TaTiCoRu5 (Pm)

This crystal was derived from TaNbCo6 (Pmm2) by replacing Nb by Ti, then replacing 83.3% of the Co by Ru in an ordered pattern.

Method
r2SCAN: meta-GGA DFT, gave the structure
HSE06: hybrid DFT, at the r2SCAN geometry
SevenNet-0: machine-learned potential, relaxed for itself

Computing times, on virtual CPUs of a shared AMD EPYC server
Method | k-points | One run
r2SCAN | 9×7×8 | 4 min on 1 CPU
r2SCAN+rVV10 | 9×7×8 | 2.2 min on 1 CPU
HSE06 | 7×6×7 | 2.4 min on 6 CPUs
SevenNet-0 | n/a | under 1 s on 1 CPU
One run is the wall time to compute the 8-atom cell from scratch, at fixed geometry with those k-points, plus any analysis of its bands, orbitals and charges, which differs between methods.

The properties listed below are for a state with no moment on Co. HSE06 tends to make a metal's bands too wide and its moments too large, so a GGA is often nearer to measurement. The density of states is a broadened average over interpolated bands, and can be 20% or more from the value at the Fermi level itself.

Structure
The crystal is monoclinic (Pm). Its primitive cell in extended XYZ format, in Å:
8
Lattice="4.3044 0 0 0 5.4283 0.0353 0 0.0313 4.7569" pbc="T T T"
Ru 0 2.718 4.68
Ru 2.152 0.035 1.585
Ru 0 1.412 2.319
Ru 0 4.023 2.411
Ru 2.152 1.374 3.876
Co 2.152 4.064 3.872
Ti 2.152 2.863 1.374
Ta 0 5.388 4.781

Properties
Formation energy (eV/atom): r2SCAN gives −0.140, SevenNet-0 gives −0.234
Volume per atom (Å³): r2SCAN gives 13.89, SevenNet-0 gives 14.27
Bulk modulus (GPa): SevenNet-0 gives 231
Density of states within 0.4 eV of E_F (states/eV per atom): r2SCAN gives 1.09, HSE06 gives 0.76

It has no band gap in r2SCAN. It has none in HSE06 either.

Stability
At 0 K, PBEsol in a DFT program finds no imaginary vibration at the zone centre. Its r2SCAN energy of mixing from TaTiCo6 and TaTiRu6 in the Pmm2 structure is +39 meV/atom.